Relaxed structures: NbSi2C3

In NbSi2C3 at 6 GPa, every Nb atom was replaced by Ti or Ta. Each began in the structure of NbSi2C3, and the atoms and the lattice relaxed at 6 GPa within its symmetry.

TiSi2C3 (P3m1), at 6 GPa, relaxed in r2SCAN (VASP):
{"group": "P3m1", "cell": {"a": 3.117, "c": 15.566}, "sites": [["C", "1a", 0, 0, 0.375], ["C", "1a", 0, 0, 0.8748], ["C", "1b", "1/3", "2/3", 0.0567], ["C", "1b", "1/3", "2/3", 0.6932], ["C", "1c", "2/3", "1/3", 0.2157], ["C", "1c", "2/3", "1/3", 0.535], ["Si", "1a", 0, 0, 0.4961], ["Si", "1b", "1/3", "2/3", 0.1765], ["Si", "1c", "2/3", "1/3", 0.3365], ["Si", "1c", "2/3", "1/3", 0.6565], ["Ti", "1a", 0, 0, 0.0046], ["Ti", "1b", "1/3", "2/3", 0.8257]]}

TiSi2C3 (P3m1), at 6 GPa, relaxed in PBEsol (VASP):
{"group": "P3m1", "cell": {"a": 3.11, "c": 15.527}, "sites": [["C", "1a", 0, 0, 0.375], ["C", "1a", 0, 0, 0.8746], ["C", "1b", "1/3", "2/3", 0.0557], ["C", "1b", "1/3", "2/3", 0.6942], ["C", "1c", "2/3", "1/3", 0.2152], ["C", "1c", "2/3", "1/3", 0.5355], ["Si", "1a", 0, 0, 0.4965], ["Si", "1b", "1/3", "2/3", 0.1759], ["Si", "1c", "2/3", "1/3", 0.3364], ["Si", "1c", "2/3", "1/3", 0.6574], ["Ti", "1a", 0, 0, 0.0038], ["Ti", "1b", "1/3", "2/3", 0.826]]}

TaSi2C3 (P3m1), at 6 GPa, relaxed in r2SCAN (VASP):
{"group": "P3m1", "cell": {"a": 3.133, "c": 15.94}, "sites": [["C", "1a", 0, 0, 0.3755], ["C", "1a", 0, 0, 0.8754], ["C", "1b", "1/3", "2/3", 0.0655], ["C", "1b", "1/3", "2/3", 0.6856], ["C", "1c", "2/3", "1/3", 0.2203], ["C", "1c", "2/3", "1/3", 0.5317], ["Si", "1a", 0, 0, 0.4944], ["Si", "1b", "1/3", "2/3", 0.1832], ["Si", "1c", "2/3", "1/3", 0.3388], ["Si", "1c", "2/3", "1/3", 0.6508], ["Ta", "1a", 0, 0, 0.0048], ["Ta", "1b", "1/3", "2/3", 0.8202]]}

TaSi2C3 (P3m1), at 6 GPa, relaxed in PBEsol (VASP):
{"group": "P3m1", "cell": {"a": 3.126, "c": 15.923}, "sites": [["C", "1a", 0, 0, 0.3757], ["C", "1a", 0, 0, 0.8749], ["C", "1b", "1/3", "2/3", 0.0652], ["C", "1b", "1/3", "2/3", 0.6861], ["C", "1c", "2/3", "1/3", 0.2202], ["C", "1c", "2/3", "1/3", 0.5319], ["Si", "1a", 0, 0, 0.4947], ["Si", "1b", "1/3", "2/3", 0.1831], ["Si", "1c", "2/3", "1/3", 0.3389], ["Si", "1c", "2/3", "1/3", 0.6511], ["Ta", "1a", 0, 0, 0.0042], ["Ta", "1b", "1/3", "2/3", 0.82]]}
